Relaxed structures: Ca3MgO4

In Ca3MgO4, one O atom in 16 (site 2 of 3) was replaced by N, F or As. All runs used one cell of 32 atoms, in which the atoms and the lattice relaxed.

N substituting for O (site 2 of 3) in Ca3MgO4 (Pmmm), 1 in 16, spin-polarized, relaxed in r2SCAN:
{"group": "Fmmm", "cell": {"a": 9.409, "b": 13.151, "c": 13.281}, "sites": [["Ca", "8d", 0.25, 0, 0.25], ["Ca", "8f", 0.25, 0.25, 0.25], ["Ca", "16m", 0, 0.1249, 0.1204], ["Ca", "16m", 0, 0.1264, 0.3756], ["Mg", "8e", 0.25, 0.25, 0], ["Mg", "8g", 0.2486, 0, 0.5], ["N", "4b", 0, 0, 0.5], ["O", "4a", 0, 0, 0], ["O", "8c", 0, 0.25, 0.25], ["O", "8h", 0, 0.2483, 0.5], ["O", "8i", 0, 0, 0.2483], ["O", "32p", 0.2494, 0.126, 0.1154]]}

N substituting for O (site 2 of 3) in Ca3MgO4 (Pmmm), 1 in 16, spin-polarized, relaxed in PBEsol:
{"group": "Fmmm", "cell": {"a": 9.368, "b": 13.103, "c": 13.216}, "sites": [["Ca", "8d", 0.25, 0, 0.25], ["Ca", "8f", 0.25, 0.25, 0.25], ["Ca", "16m", 0, 0.1248, 0.1205], ["Ca", "16m", 0, 0.1263, 0.3756], ["Mg", "8e", 0.25, 0.25, 0], ["Mg", "8g", 0.2477, 0, 0.5], ["N", "4b", 0, 0, 0.5], ["O", "4a", 0, 0, 0], ["O", "8c", 0, 0.25, 0.25], ["O", "8h", 0, 0.2483, 0.5], ["O", "8i", 0, 0, 0.2482], ["O", "32p", 0.2494, 0.126, 0.1161]]}

F substituting for O (site 2 of 3) in Ca3MgO4 (Pmmm), 1 in 16, spin-polarized, relaxed in r2SCAN:
{"group": "Fmmm", "cell": {"a": 9.455, "b": 13.085, "c": 13.232}, "sites": [["Ca", "8d", 0.25, 0, 0.25], ["Ca", "8f", 0.25, 0.25, 0.25], ["Ca", "16m", 0, 0.1261, 0.1231], ["Ca", "16m", 0, 0.1274, 0.3756], ["F", "4b", 0, 0, 0.5], ["Mg", "8e", 0.25, 0.25, 0], ["Mg", "8g", 0.2271, 0, 0], ["O", "4a", 0, 0, 0], ["O", "8c", 0, 0.25, 0.25], ["O", "8h", 0, 0.2487, 0.5], ["O", "8i", 0, 0, 0.2517], ["O", "32p", 0.2497, 0.1235, 0.3881]]}

F substituting for O (site 2 of 3) in Ca3MgO4 (Pmmm), 1 in 16, spin-polarized, relaxed in PBEsol:
{"group": "Fmmm", "cell": {"a": 9.411, "b": 13.046, "c": 13.163}, "sites": [["Ca", "8d", 0.25, 0, 0.25], ["Ca", "8f", 0.25, 0.25, 0.25], ["Ca", "16m", 0, 0.126, 0.1231], ["Ca", "16m", 0, 0.1276, 0.3753], ["F", "4b", 0, 0, 0.5], ["Mg", "8e", 0.25, 0.25, 0], ["Mg", "8g", 0.228, 0, 0], ["O", "4a", 0, 0, 0], ["O", "8c", 0, 0.25, 0.25], ["O", "8h", 0, 0.2488, 0.5], ["O", "8i", 0, 0, 0.2516], ["O", "32p", 0.2496, 0.1236, 0.3873]]}

As substituting for O (site 2 of 3) in Ca3MgO4 (Pmmm), 1 in 16, spin-polarized, relaxed in r2SCAN:
32
Lattice="-6.9007 -4.6446 -0.0966 6.9804 -4.7594 0.1082 0.141 -4.7101 6.8327" pbc="T T T"
Ca 0.03 -9.376 0.043
Ca -3.451 -4.666 0.045
O -0.019 -2.317 0.047
O 3.501 -7.066 0.07
Ca -1.873 -7.061 1.569
Ca 2.006 -6.954 1.693
O 4.982 -4.776 1.675
O 1.486 -4.718 1.666
Ca 5.311 -7.015 1.805
O -1.774 -4.608 1.828
Ca 1.804 -2.482 1.789
O -4.915 -4.736 1.894
Mg -0.21 -4.588 3.196
O 0.184 -11.717 3.413
Mg -2.918 -9.359 3.418
O -3.389 -7.348 3.376
As 0.065 -7.236 3.41
Mg 0.726 -9.675 3.495
Mg 3.654 -9.234 3.472
O 3.651 -6.967 3.481
O -1.752 -4.628 4.855
O 2.029 -9.522 5.026
Ca -5.061 -7.167 5.014
Ca -1.534 -11.708 5.06
O -1.694 -9.399 5.117
Ca -1.833 -6.997 5.177
Ca 2.021 -6.934 5.259
O -5.019 -9.359 5.361
O 0.122 -11.759 6.753
Ca 0.122 -9.388 6.755
Ca 3.566 -9.422 6.801
O 3.598 -7.108 6.88

As substituting for O (site 2 of 3) in Ca3MgO4 (Pmmm), 1 in 16, spin-polarized, relaxed in PBEsol:
32
Lattice="-6.8533 -4.6492 -0.05 6.9105 -4.7317 0.0609 0.0837 -4.6982 6.767" pbc="T T T"
O 3.457 -7.047 0.046
O -0.024 -2.32 0.028
Ca -3.441 -4.662 0.056
Ca 6.867 -4.715 0.069
Ca -1.876 -7.045 1.581
Ca 1.949 -6.94 1.649
O 1.557 -4.688 1.611
O 4.976 -4.749 1.657
Ca 5.234 -6.996 1.759
O -1.772 -4.609 1.821
Ca 1.763 -2.456 1.751
O -4.956 -4.736 1.858
Mg -0.196 -4.564 3.234
O -6.786 -6.976 3.323
Mg 0.593 -9.632 3.431
Mg -3.01 -9.34 3.403
Mg 3.569 -9.242 3.417
O -3.41 -7.286 3.363
As 0.033 -7.174 3.392
O 3.582 -6.962 3.42
O 5.149 -9.356 4.934
Ca -1.586 -11.685 5.03
O 1.939 -9.485 4.961
Ca -5.071 -7.137 4.998
O -1.754 -9.399 5.1
Ca -1.865 -7.006 5.146
Ca 1.974 -6.934 5.179
O -5.048 -9.346 5.257
O 0.073 -11.732 6.721
Ca 0.063 -9.367 6.704
Ca 3.48 -9.395 6.734
O 3.513 -7.075 6.795
